Relaxed structures: WRh3

In WRh3, one Rh atom in 18 was replaced by Co, Ni or Ag. All runs used one cell of 24 atoms, in which the atoms and the lattice relaxed.

WRh3 (P63/mmc), relaxed in PBEsol:
{"group": "P6_3/mmc", "cell": {"a": 5.439, "c": 4.328}, "sites": [["Rh", "6h", 0.1667, 0.3333, 0.25], ["W", "2d", "1/3", "2/3", 0.75]]}

Co substituting for Rh in WRh3 (P63/mmc), 1 in 18, spin-polarized, relaxed in PBEsol:
24
Lattice="-2.7097 -4.6961 4.3145 5.42 0 4.3148 -2.7097 4.6961 4.3145" pbc="T T T"
Rh -0.001 -1.563 3.238
Rh -1.358 0.781 3.238
Rh 1.362 0.803 3.24
Rh -2.71 -3.136 5.393
W -0.001 -3.106 5.414
Rh -1.34 -0.796 5.418
Rh 1.336 -0.795 5.417
Rh 4.06 -0.78 5.392
W -2.71 1.568 5.393
Rh -0.002 1.562 5.4
W 2.711 1.59 5.373
Rh -1.349 3.916 5.394
Rh 1.348 -3.893 7.546
W -2.681 -1.567 7.549
Rh -4.062 0.781 7.549
Rh 1.344 0.77 7.548
Rh 2.711 3.133 7.549
Co 0 -1.576 7.551
W 2.681 -1.567 7.552
Rh -1.344 0.77 7.553
W 0 3.134 7.551
Rh -1.336 -0.795 9.684
Rh 1.341 -0.796 9.683
Rh 0.003 1.562 9.701

Ni substituting for Rh in WRh3 (P63/mmc), 1 in 18, relaxed in PBEsol:
24
Lattice="-2.7136 -4.6941 4.317 5.4275 0 4.3172 -2.7136 4.6941 4.317" pbc="T T T"
Rh -0.003 -1.563 3.239
Rh -1.357 0.784 3.236
Rh 1.36 0.809 3.239
Rh -2.714 -3.135 5.396
W 0 -3.112 5.402
Rh -1.346 -0.8 5.414
Rh 1.343 -0.798 5.412
Rh 4.065 -0.78 5.394
W -2.714 1.564 5.396
Rh -0.001 1.559 5.406
W 2.714 1.582 5.391
Rh -1.351 3.914 5.399
Rh 1.354 -3.886 7.554
W -2.694 -1.562 7.554
Ni 0 -1.578 7.555
W 2.694 -1.562 7.556
Rh -4.07 0.784 7.556
Rh -1.349 0.775 7.556
Rh 1.35 0.775 7.553
W 0 3.138 7.555
Rh 2.717 3.131 7.553
Rh -1.343 -0.798 9.698
Rh 1.347 -0.8 9.696
Rh 0.002 1.559 9.704

Ni substituting for Rh in WRh3 (P63/mmc), 1 in 18, relaxed in HSE06:
24
Lattice="-2.7139 -4.696 4.3044 5.4284 0 4.3048 -2.7139 4.696 4.3044" pbc="T T T"
Rh -0.004 -1.562 3.231
Rh -1.36 0.791 3.226
Rh 1.358 0.813 3.228
Rh -2.714 -3.134 5.381
W 0 -3.106 5.39
Rh -1.352 -0.806 5.393
Rh 1.348 -0.805 5.392
Rh 4.062 -0.778 5.377
W -2.714 1.565 5.381
Rh -0.001 1.56 5.391
W 2.715 1.59 5.372
Rh -1.347 3.918 5.385
Rh 1.357 -3.883 7.534
W -2.688 -1.561 7.531
Ni 0 -1.601 7.533
W 2.689 -1.561 7.535
Rh -4.067 0.791 7.535
Rh -1.351 0.774 7.533
Rh 1.352 0.774 7.533
W 0 3.14 7.533
Rh 2.719 3.134 7.53
Rh -1.348 -0.805 9.674
Rh 1.352 -0.806 9.673
Rh 0.001 1.56 9.674

Ag substituting for Rh in WRh3 (P63/mmc), 1 in 18, relaxed in PBEsol:
24
Lattice="-2.7332 -4.7085 4.3435 5.4667 0 4.3437 -2.7332 4.7085 4.3435" pbc="T T T"
Rh 1.353 0.798 3.248
Rh -0.006 -1.569 3.261
Rh -1.356 0.794 3.252
W 0.004 -3.168 5.379
Rh -2.733 -3.139 5.429
Rh -1.383 -0.798 5.402
Rh 1.386 -0.793 5.399
Rh 4.102 -0.786 5.424
W -2.733 1.561 5.429
Rh 0.004 1.56 5.434
Rh -1.368 3.923 5.435
W 2.73 1.541 5.48
Rh 1.38 -3.91 7.611
W -2.772 -1.564 7.605
Ag 0 -1.551 7.601
W 2.773 -1.564 7.597
Rh -4.111 0.794 7.606
Rh -1.383 0.806 7.594
Rh 1.383 0.806 7.608
Rh 2.74 3.14 7.598
W 0 3.151 7.601
Rh -1.386 -0.793 9.804
Rh 1.383 -0.798 9.801
Rh -0.004 1.56 9.768

Ag substituting for Rh in WRh3 (P63/mmc), 1 in 18, relaxed in HSE06:
24
Lattice="-2.7363 -4.7115 4.3312 5.4735 0 4.3318 -2.7363 4.7115 4.3312" pbc="T T T"
Rh -1.354 0.797 3.242
Rh 1.354 0.806 3.237
Rh -0.012 -1.571 3.255
W 0.006 -3.177 5.354
Rh -2.736 -3.136 5.414
Rh -1.391 -0.805 5.378
Rh 1.397 -0.799 5.375
Rh 4.104 -0.785 5.405
W -2.736 1.555 5.414
Rh 0.006 1.562 5.416
Rh -1.367 3.927 5.424
W 2.732 1.535 5.475
Rh 1.384 -3.905 7.592
W -2.782 -1.564 7.583
W 2.783 -1.564 7.577
Ag 0.001 -1.546 7.58
Rh -4.119 0.797 7.586
Rh -1.393 0.808 7.572
Rh 1.394 0.808 7.588
Rh 2.749 3.141 7.573
W 0.001 3.155 7.58
Rh -0.005 1.562 9.744
Rh -1.395 -0.799 9.785
Rh 1.392 -0.805 9.781
